Relaxed structures: ZrN

A uniaxial stress strained ZrN along [001]. Positive strain is tensile. The atoms and the rest of the lattice relaxed, so that the only stress is the imposed one.

ZrN (Fm-3m), -0.75% uniaxial strain along [001], relaxed in PBEsol (VASP):
{"group": "I4/mmm", "cell": {"a": 3.225, "c": 4.521}, "sites": [["N", "2a", 0, 0, 0], ["Zr", "2b", 0, 0, 0.5]]}

ZrN (Fm-3m), +1.5% uniaxial strain along [001], other dimensions held, relaxed in PBEsol (VASP):
{"group": "I4/mmm", "cell": {"a": 3.221, "c": 4.623}, "sites": [["N", "2a", 0, 0, 0], ["Zr", "2b", 0, 0, 0.5]]}
